Relaxed structures: ZnSnO3

A uniaxial stress strained ZnSnO3 along [1-100]. Positive strain is tensile. The atoms and the rest of the lattice relaxed, so that the only stress is the imposed one.

ZnSnO3 (R3c), +1.2% uniaxial strain along [1-100], relaxed in HSE06 (VASP):
{"group": "Cc", "cell": {"a": 9.244, "b": 5.251, "c": 5.59, "beta": 123.44}, "sites": [["O", "4a", 0.1221, 0.0536, 0.6391], ["O", "4a", 0.2847, 0.3902, 0.1383], ["O", "4a", 0.4811, 0.0871, 0.637], ["Sn", "4a", 0.0322, 0.2496, 0.8482], ["Zn", "4a", 0.2516, 0.2487, 0.5028]]}

ZnSnO3 (R3c), +1.2% uniaxial strain along [1-100], relaxed in PBEsol (VASP):
{"group": "Cc", "cell": {"a": 9.266, "b": 5.264, "c": 5.588, "beta": 123.54}, "sites": [["O", "4a", 0.1257, 0.053, 0.6412], ["O", "4a", 0.2836, 0.3939, 0.1406], ["O", "4a", 0.4809, 0.0918, 0.6393], ["Sn", "4a", 0.0311, 0.2496, 0.8449], ["Zn", "4a", 0.2505, 0.2488, 0.4994]]}

ZnSnO3 (R3c), +1.2% uniaxial strain along [1-100], relaxed in r2SCAN (VASP):
{"group": "Cc", "cell": {"a": 9.256, "b": 5.259, "c": 5.591, "beta": 123.5}, "sites": [["O", "4a", 0.1234, 0.054, 0.6392], ["O", "4a", 0.2842, 0.3923, 0.1384], ["O", "4a", 0.4804, 0.0889, 0.6371], ["Sn", "4a", 0.0319, 0.2496, 0.8472], ["Zn", "4a", 0.2518, 0.2485, 0.5034]]}

ZnSnO3 (R3c), +2.4% uniaxial strain along [1-100], relaxed in HSE06 (VASP):
{"group": "Cc", "cell": {"a": 9.353, "b": 5.228, "c": 5.597, "beta": 123.83}, "sites": [["O", "4a", 0.1223, 0.0537, 0.64], ["O", "4a", 0.2846, 0.3902, 0.138], ["O", "4a", 0.4806, 0.0868, 0.6356], ["Sn", "4a", 0.0316, 0.2492, 0.8477], ["Zn", "4a", 0.2527, 0.2472, 0.5041]]}

ZnSnO3 (R3c), +2.4% uniaxial strain along [1-100], relaxed in PBEsol (VASP):
{"group": "Cc", "cell": {"a": 9.376, "b": 5.24, "c": 5.595, "beta": 123.95}, "sites": [["O", "4a", 0.1258, 0.0533, 0.6421], ["O", "4a", 0.2835, 0.3938, 0.1404], ["O", "4a", 0.4804, 0.0917, 0.6378], ["Sn", "4a", 0.0305, 0.2491, 0.8444], ["Zn", "4a", 0.2516, 0.2474, 0.5007]]}

ZnSnO3 (R3c), +2.4% uniaxial strain along [1-100], relaxed in r2SCAN (VASP):
{"group": "Cc", "cell": {"a": 9.366, "b": 5.236, "c": 5.598, "beta": 123.9}, "sites": [["O", "4a", 0.1237, 0.0542, 0.6402], ["O", "4a", 0.2841, 0.3922, 0.1382], ["O", "4a", 0.4799, 0.0888, 0.6356], ["Sn", "4a", 0.0313, 0.2492, 0.8468], ["Zn", "4a", 0.2528, 0.2472, 0.5046]]}

ZnSnO3 (R3c), +3.6% uniaxial strain along [1-100], relaxed in HSE06 (VASP):
{"group": "Cc", "cell": {"a": 9.463, "b": 5.205, "c": 5.606, "beta": 124.21}, "sites": [["O", "4a", 0.1225, 0.0536, 0.6413], ["O", "4a", 0.2846, 0.3903, 0.1377], ["O", "4a", 0.48, 0.0865, 0.634], ["Sn", "4a", 0.031, 0.2488, 0.8473], ["Zn", "4a", 0.2537, 0.2457, 0.5052]]}

ZnSnO3 (R3c), +3.6% uniaxial strain along [1-100], relaxed in PBEsol (VASP):
{"group": "Cc", "cell": {"a": 9.486, "b": 5.217, "c": 5.604, "beta": 124.34}, "sites": [["O", "4a", 0.1261, 0.0534, 0.6433], ["O", "4a", 0.2835, 0.3939, 0.1401], ["O", "4a", 0.4798, 0.0915, 0.6364], ["Sn", "4a", 0.0299, 0.2486, 0.8439], ["Zn", "4a", 0.2525, 0.2461, 0.5017]]}

ZnSnO3 (R3c), +3.6% uniaxial strain along [1-100], relaxed in r2SCAN (VASP):
{"group": "Cc", "cell": {"a": 9.475, "b": 5.212, "c": 5.608, "beta": 124.29}, "sites": [["O", "4a", 0.1241, 0.0543, 0.6416], ["O", "4a", 0.2841, 0.3923, 0.1382], ["O", "4a", 0.4794, 0.0887, 0.6343], ["Sn", "4a", 0.0308, 0.2488, 0.8464], ["Zn", "4a", 0.2535, 0.2459, 0.505]]}

ZnSnO3 (R3c), +3.6% uniaxial strain along [1-100], other dimensions held, relaxed in HSE06 (VASP):
{"group": "Cc", "cell": {"a": 9.463, "b": 5.274, "c": 5.645, "beta": 123.98}, "sites": [["O", "4a", 0.1215, 0.0531, 0.6397], ["O", "4a", 0.2848, 0.39, 0.1363], ["O", "4a", 0.48, 0.0851, 0.6338], ["Sn", "4a", 0.0318, 0.2492, 0.8485], ["Zn", "4a", 0.2537, 0.2466, 0.5072]]}

ZnSnO3 (R3c), +3.6% uniaxial strain along [1-100], other dimensions held, relaxed in PBEsol (VASP):
{"group": "Cc", "cell": {"a": 9.486, "b": 5.286, "c": 5.644, "beta": 124.07}, "sites": [["O", "4a", 0.1252, 0.0528, 0.642], ["O", "4a", 0.2837, 0.3937, 0.139], ["O", "4a", 0.4799, 0.0903, 0.6364], ["Sn", "4a", 0.0307, 0.2491, 0.8453], ["Zn", "4a", 0.2523, 0.2469, 0.5026]]}

ZnSnO3 (R3c), +3.6% uniaxial strain along [1-100], other dimensions held, relaxed in r2SCAN (VASP):
{"group": "Cc", "cell": {"a": 9.475, "b": 5.281, "c": 5.646, "beta": 124.01}, "sites": [["O", "4a", 0.1231, 0.0536, 0.6401], ["O", "4a", 0.2843, 0.3922, 0.1369], ["O", "4a", 0.4794, 0.0873, 0.6342], ["Sn", "4a", 0.0315, 0.2492, 0.8476], ["Zn", "4a", 0.2536, 0.2465, 0.5066]]}
